Computed properties of Sc2Se3 (Ia-3)

This crystal was built from Y2O3 (Ia-3) by replacing O by Se, then replacing Y by Sc.

Structure relaxed by r2SCAN in the program VASP. Also run on that structure: the hybrid HSE06 (VASP). Relaxed separately: PBEsol (VASP) and the machine-learned potential MACE-MPA-0.

Computing times, on virtual CPUs of a shared Intel Xeon server
Method | k-points | One run
r2SCAN (VASP) | 3×3×3 | 12 min on 16 CPUs
PBEsol (VASP) | 3×3×3 | 8.1 min on 12 CPUs
OFR2 (VASP) | 3×3×3 | 7.6 min on 12 CPUs
HSE06 (VASP) | 2×2×2 | 57 min on 16 CPUs
MACE-MPA-0 | n/a | 1.6 s on 1 CPU
One run is the wall time to compute the 40-atom cell from scratch, at fixed geometry with those k-points, plus any analysis of its bands, orbitals and charges, which differs between methods.

{"space_group": "Ia-3 (No. 206)", "abc_angstrom": [12.554, 12.554, 12.554], "angles": [90, 90, 90], "sites": [["Se", "48e", 0.1062, 0.3362, 0.1151], ["Sc", "8b", 0.25, 0.25, 0.25], ["Sc", "24d", 0, 0.25, 0.447]]}

Sc has 6 Se at 2.70 to 2.75 Å.

At 0 K, MACE-MPA-0 finds no imaginary vibration at the zone centre.

Property | r2SCAN | HSE06 | PBEsol | MACE-MPA-0
Band gap (eV) | 1.52 | 2.10 | 1.06 | n/a
Formation energy (eV/atom) | −1.925 | n/a | −1.666 | −1.665
Volume per atom (Å³) | 24.73 | n/a | 23.84 | 25.20
Bulk modulus (GPa) | n/a | n/a | n/a | 55
Harmonic-mean electron mass (m_e) | 0.716 | n/a | 0.640 | n/a
Harmonic-mean hole mass (m_e) | 0.53 | n/a | 0.47 | n/a

In r2SCAN the gap is direct; the valence edge is mainly Se p; the conduction edge is mainly Sc d. PBEsol in the program GPAW has no result, as it didn't converge within the allowed steps.

A sample of this composition has been made, with a cell that fits Fddd (quoted by Materials Cloud (n.d.)).